Relaxed structures: GaAlBP3

Biaxial strain was applied to GaAlBP3 in the (0001) plane. Positive strain is tensile. Indices refer to the conventional cell of the ordered crystal (P3m1). The atoms and the rest of the lattice relaxed, so that the only stress is the imposed one.

GaAlBP3 (P3m1), relaxed in AM05 (VASP):
{"group": "P3m1", "cell": {"a": 3.63, "c": 9.102}, "sites": [["Al", "1b", "1/3", "2/3", 0.3237], ["B", "1a", 0, 0, 0.0041], ["Ga", "1c", "2/3", "1/3", 0.6815], ["P", "1a", 0, 0, 0.2204], ["P", "1b", "1/3", "2/3", 0.5815], ["P", "1c", "2/3", "1/3", 0.9388]]}

GaAlBP3 (P3m1), -0.75% biaxial strain in the (0001) plane, relaxed in r2SCAN (VASP):
{"group": "P3m1", "cell": {"a": 3.619, "c": 9.122}, "sites": [["Al", "1b", "1/3", "2/3", 0.3237], ["B", "1a", 0, 0, 0.0051], ["Ga", "1c", "2/3", "1/3", 0.6812], ["P", "1a", 0, 0, 0.2215], ["P", "1b", "1/3", "2/3", 0.5806], ["P", "1c", "2/3", "1/3", 0.938]]}

GaAlBP3 (P3m1), -0.75% biaxial strain in the (0001) plane, relaxed in PBEsol (Quantum ESPRESSO):
{"group": "P3m1", "cell": {"a": 3.602, "c": 9.128}, "sites": [["Al", "1b", "1/3", "2/3", 0.3242], ["B", "1a", 0, 0, 0.0041], ["Ga", "1c", "2/3", "1/3", 0.6825], ["P", "1a", 0, 0, 0.2197], ["P", "1b", "1/3", "2/3", 0.5807], ["P", "1c", "2/3", "1/3", 0.9389]]}

GaAlBP3 (P3m1), -0.75% biaxial strain in the (0001) plane, relaxed in AM05 (VASP):
{"group": "P3m1", "cell": {"a": 3.603, "c": 9.13}, "sites": [["Al", "1b", "1/3", "2/3", 0.3243], ["B", "1a", 0, 0, 0.0039], ["Ga", "1c", "2/3", "1/3", 0.6824], ["P", "1a", 0, 0, 0.2196], ["P", "1b", "1/3", "2/3", 0.5811], ["P", "1c", "2/3", "1/3", 0.9388]]}

GaAlBP3 (P3m1), -0.75% biaxial strain in the (0001) plane, relaxed in rSCAN (GPAW):
{"group": "P3m1", "cell": {"a": 3.627, "c": 9.148}, "sites": [["Al", "1b", "1/3", "2/3", 0.3231], ["B", "1a", 0, 0, 0.0059], ["Ga", "1c", "2/3", "1/3", 0.6814], ["P", "1a", 0, 0, 0.2215], ["P", "1b", "1/3", "2/3", 0.579], ["P", "1c", "2/3", "1/3", 0.9392]]}

GaAlBP3 (P3m1), +0.75% biaxial strain in the (0001) plane, relaxed in r2SCAN (VASP):
{"group": "P3m1", "cell": {"a": 3.674, "c": 9.069}, "sites": [["Al", "1b", "1/3", "2/3", 0.3227], ["B", "1a", 0, 0, 0.0055], ["Ga", "1c", "2/3", "1/3", 0.6794], ["P", "1a", 0, 0, 0.223], ["P", "1b", "1/3", "2/3", 0.5814], ["P", "1c", "2/3", "1/3", 0.938]]}

GaAlBP3 (P3m1), +0.75% biaxial strain in the (0001) plane, relaxed in PBEsol (Quantum ESPRESSO):
{"group": "P3m1", "cell": {"a": 3.656, "c": 9.07}, "sites": [["Al", "1b", "1/3", "2/3", 0.3231], ["B", "1a", 0, 0, 0.0044], ["Ga", "1c", "2/3", "1/3", 0.6806], ["P", "1a", 0, 0, 0.2214], ["P", "1b", "1/3", "2/3", 0.5816], ["P", "1c", "2/3", "1/3", 0.9389]]}

GaAlBP3 (P3m1), +0.75% biaxial strain in the (0001) plane, relaxed in AM05 (VASP):
{"group": "P3m1", "cell": {"a": 3.658, "c": 9.073}, "sites": [["Al", "1b", "1/3", "2/3", 0.3232], ["B", "1a", 0, 0, 0.0043], ["Ga", "1c", "2/3", "1/3", 0.6805], ["P", "1a", 0, 0, 0.2213], ["P", "1b", "1/3", "2/3", 0.582], ["P", "1c", "2/3", "1/3", 0.9388]]}

GaAlBP3 (P3m1), +0.75% biaxial strain in the (0001) plane, relaxed in rSCAN (GPAW):
{"group": "P3m1", "cell": {"a": 3.682, "c": 9.092}, "sites": [["Al", "1b", "1/3", "2/3", 0.3221], ["B", "1a", 0, 0, 0.0062], ["Ga", "1c", "2/3", "1/3", 0.6796], ["P", "1a", 0, 0, 0.2231], ["P", "1b", "1/3", "2/3", 0.58], ["P", "1c", "2/3", "1/3", 0.9391]]}

GaAlBP3 (P3m1), +1.5% biaxial strain in the (0001) plane, relaxed in r2SCAN (VASP):
{"group": "P3m1", "cell": {"a": 3.701, "c": 9.042}, "sites": [["Al", "1b", "1/3", "2/3", 0.3222], ["B", "1a", 0, 0, 0.0057], ["Ga", "1c", "2/3", "1/3", 0.6785], ["P", "1a", 0, 0, 0.2238], ["P", "1b", "1/3", "2/3", 0.5819], ["P", "1c", "2/3", "1/3", 0.9379]]}

GaAlBP3 (P3m1), +1.5% biaxial strain in the (0001) plane, relaxed in PBEsol (Quantum ESPRESSO):
{"group": "P3m1", "cell": {"a": 3.683, "c": 9.041}, "sites": [["Al", "1b", "1/3", "2/3", 0.3225], ["B", "1a", 0, 0, 0.0046], ["Ga", "1c", "2/3", "1/3", 0.6796], ["P", "1a", 0, 0, 0.2222], ["P", "1b", "1/3", "2/3", 0.5821], ["P", "1c", "2/3", "1/3", 0.9389]]}

GaAlBP3 (P3m1), +1.5% biaxial strain in the (0001) plane, relaxed in AM05 (VASP):
{"group": "P3m1", "cell": {"a": 3.685, "c": 9.046}, "sites": [["Al", "1b", "1/3", "2/3", 0.3226], ["B", "1a", 0, 0, 0.0045], ["Ga", "1c", "2/3", "1/3", 0.6796], ["P", "1a", 0, 0, 0.2221], ["P", "1b", "1/3", "2/3", 0.5824], ["P", "1c", "2/3", "1/3", 0.9388]]}

GaAlBP3 (P3m1), +1.5% biaxial strain in the (0001) plane, relaxed in rSCAN (GPAW):
{"group": "P3m1", "cell": {"a": 3.709, "c": 9.064}, "sites": [["Al", "1b", "1/3", "2/3", 0.3216], ["B", "1a", 0, 0, 0.0064], ["Ga", "1c", "2/3", "1/3", 0.6786], ["P", "1a", 0, 0, 0.2239], ["P", "1b", "1/3", "2/3", 0.5804], ["P", "1c", "2/3", "1/3", 0.939]]}

GaAlBP3 (P3m1), +1.5% biaxial strain in the (0001) plane, other dimensions held, relaxed in r2SCAN (VASP):
{"group": "P3m1", "cell": {"a": 3.701, "c": 9.096}, "sites": [["Al", "1b", "1/3", "2/3", 0.3223], ["B", "1a", 0, 0, 0.006], ["Ga", "1c", "2/3", "1/3", 0.6788], ["P", "1a", 0, 0, 0.2235], ["P", "1b", "1/3", "2/3", 0.5816], ["P", "1c", "2/3", "1/3", 0.9379]]}

GaAlBP3 (P3m1), +1.5% biaxial strain in the (0001) plane, other dimensions held, relaxed in PBEsol (Quantum ESPRESSO):
{"group": "P3m1", "cell": {"a": 3.683, "c": 9.099}, "sites": [["Al", "1b", "1/3", "2/3", 0.3226], ["B", "1a", 0, 0, 0.005], ["Ga", "1c", "2/3", "1/3", 0.68], ["P", "1a", 0, 0, 0.2218], ["P", "1b", "1/3", "2/3", 0.5818], ["P", "1c", "2/3", "1/3", 0.9388]]}

GaAlBP3 (P3m1), +1.5% biaxial strain in the (0001) plane, other dimensions held, relaxed in AM05 (VASP):
{"group": "P3m1", "cell": {"a": 3.685, "c": 9.101}, "sites": [["Al", "1b", "1/3", "2/3", 0.3227], ["B", "1a", 0, 0, 0.0048], ["Ga", "1c", "2/3", "1/3", 0.6799], ["P", "1a", 0, 0, 0.2217], ["P", "1b", "1/3", "2/3", 0.5821], ["P", "1c", "2/3", "1/3", 0.9387]]}

GaAlBP3 (P3m1), +1.5% biaxial strain in the (0001) plane, other dimensions held, relaxed in rSCAN (GPAW):
{"group": "P3m1", "cell": {"a": 3.709, "c": 9.12}, "sites": [["Al", "1b", "1/3", "2/3", 0.3217], ["B", "1a", 0, 0, 0.0067], ["Ga", "1c", "2/3", "1/3", 0.6789], ["P", "1a", 0, 0, 0.2235], ["P", "1b", "1/3", "2/3", 0.5802], ["P", "1c", "2/3", "1/3", 0.9389]]}
